Relaxed structures: K2BrI

Shear strain was applied to K2BrI between [100] and [001]. The strain is the decrease of the right angle between them, in hundredths of a radian. Only the atoms relaxed in the strained cells.

K2BrI (P4/mmm), +2.25% shear strain between [100] and [001], relaxed in PBE (VASP):
{"group": "P2/m", "cell": {"a": 4.2, "b": 4.2, "c": 8.397, "beta": 91.29}, "sites": [["Br", "1h", 0.5, 0.5, 0.5], ["I", "1e", 0.5, 0.5, 0], ["K", "2m", 0.0064, 0, 0.2616]]}

K2BrI (P4/mmm), +4.5% shear strain between [100] and [001], relaxed in PBE (VASP):
{"group": "P2/m", "cell": {"a": 4.201, "b": 4.2, "c": 8.398, "beta": 92.58}, "sites": [["Br", "1h", 0.5, 0.5, 0.5], ["I", "1e", 0.5, 0.5, 0], ["K", "2m", 0.0122, 0, 0.2615]]}

K2BrI (P4/mmm), +6.75% shear strain between [100] and [001], relaxed in PBE (VASP):
{"group": "P2/m", "cell": {"a": 4.203, "b": 4.2, "c": 8.401, "beta": 93.87}, "sites": [["Br", "1h", 0.5, 0.5, 0.5], ["I", "1e", 0.5, 0.5, 0], ["K", "2m", 0.0173, 0, 0.2612]]}
